Computed properties of ZrIr2In (P4/mmm)

ZrIr2In was derived from ZrIr2Zn (P4/mmm) by replacing Zn by In.

The geometry is from r2SCAN (our DFT code, 500 eV cutoff) under symmetry constraints. Values from the hybrid HSE06 (our DFT code) follow a separate relaxation.

Computing times, on virtual CPUs of a shared AMD EPYC server
Method | k-points | One run
r2SCAN (our DFT code) | 9×9×11 | 32 s on 1 CPU
LAK (VASP) | 9×9×11 | not given
HSE06 (our DFT code) | 7×7×9 | 46 s on 2 CPUs
One run is the wall time to compute the 4-atom cell from scratch, at fixed geometry with those k-points, plus any analysis of its bands, orbitals and charges, which differs between methods.

The plasma energy is the unscreened one, from the bands' slopes on the Fermi surface, which was sampled on a fine grid of its own, and not on the k-mesh. It is not the plasmon's energy, which is shifted by transitions between bands. Among metals that have been measured, Drude fits to optical data mostly come within 10% of such values for simple and noble metals. They are up to about 40% lower for transition metals and their compounds, and lower still for strongly correlated ones. The mean over directions is a root mean square, and can be far from the value in any one direction: here the values in the basal plane and along c differ by a factor of up to 2.8. Spin-orbit coupling can matter with Ir: in tests on metals with 5d elements, it lowered the plasma energy by 5% typically and 17% at most. The resistivity is only the part that phonons cause in a perfect, ordered crystal, by the Boltzmann equation with harmonic phonons and no thermal expansion. In tests, half of 74 compounds measured 1.1 to 2 times r2SCAN's value, or 1.2 to 2.1 times PBEsol's, in part from their defects. A quarter measured more, carbides often several times as much, and a few about a third less than was computed. Spin-orbit coupling is left out, and can matter with Ir: in tests with Ta, W, Re, Ir and Pt, leaving it out put the resistivity 4 to 36% low. The mean over directions is the inverse of the mean conductivity, and is near a polycrystal's value. HSE06 tends to make a metal's bands too wide and its moments too large, so a GGA is often nearer to measurement.

The crystal is tetragonal (P4/mmm). Its primitive cell in JSON:
{"lattice_angstrom": [[4.3252, 0.0, 0.0], [0.0, 4.3252, 0.0], [0.0, 0.0, 3.6647]], "species": ["In", "Zr", "Ir", "Ir"], "fractional": [[0.5, 0.5, 0.0], [0.0, 0.0, 0.0], [0.0, 0.5, 0.5], [0.5, 0.0, 0.5]]}

Formation energy (eV/atom): r2SCAN gives −0.648, HSE06 gives −0.731
Volume per atom (Å³): r2SCAN gives 17.14, HSE06 gives 16.96
Resistivity from phonons at 300 K (mean over directions), in μΩ cm: r2SCAN gives 9.4
Drude plasma energy (mean over directions), in eV: r2SCAN gives 4.57

It has no band gap in r2SCAN. It has none in HSE06 either. Local-orbital vdW-DF2 in the program SIESTA disagrees on the volume per atom, giving 18.88 Å³.

At 0 K, r2SCAN finds no imaginary vibration in a supercell of 144 atoms.